Relaxed structures: TiTaAl2

In TiTaAl2, every Ti atom was replaced by Zr, Hf or W. Each began in the structure of TiTaAl2, and the atoms and the lattice relaxed within its symmetry.

ZrTaAl2 (P3m1), held on the lattice of TiTaAl2, relaxed in PBE (VASP):
{"group": "P3m1", "cell": {"a": 2.94, "c": 27.5}, "sites": [["Al", "1a", 0, 0, 0.0421], ["Al", "1a", 0, 0, 0.1946], ["Al", "1a", 0, 0, 0.5395], ["Al", "1a", 0, 0, 0.8847], ["Al", "1b", "1/3", "2/3", 0.1184], ["Al", "1b", "1/3", "2/3", 0.809], ["Ta", "1b", "1/3", "2/3", 0.2738], ["Ta", "1b", "1/3", "2/3", 0.4589], ["Ta", "1b", "1/3", "2/3", 0.9636], ["Zr", "1a", 0, 0, 0.3665], ["Zr", "1a", 0, 0, 0.7243], ["Zr", "1b", "1/3", "2/3", 0.6245]]}
